Relaxed structures: HfZrO4

One point defect at a time was put into HfZrO4: Zr vacancy; Hf vacancy. The perfect cell has 24 atoms. Its lattice was held, and the atoms relaxed.

A neutral Zr vacancy in HfZrO4 (Cmmm), 24-atom cell, spin-polarized, relaxed in PBE (VASP):
{"group": "C2", "cell": {"a": 14.705, "b": 6.896, "c": 6.911, "beta": 118.03}, "sites": [["Hf", "4c", 0.1203, 0.1074, 0.1162], ["Hf", "4c", 0.1317, 0.6355, 0.6265], ["O", "4c", 0.0004, 0.1293, 0.8063], ["O", "4c", 0.002, 0.6208, 0.6702], ["O", "4c", 0.1207, 0.9321, 0.6218], ["O", "4c", 0.1262, 0.3276, 0.626], ["O", "4c", 0.1321, 0.8224, 0.1413], ["O", "4c", 0.153, 0.3989, 0.1983], ["O", "4c", 0.2438, 0.1338, 0.4385], ["O", "4c", 0.2495, 0.1185, 0.0558], ["Zr", "2b", 0, 0.1369, 0.5], ["Zr", "4c", 0.2448, 0.6354, 0.2382]]}
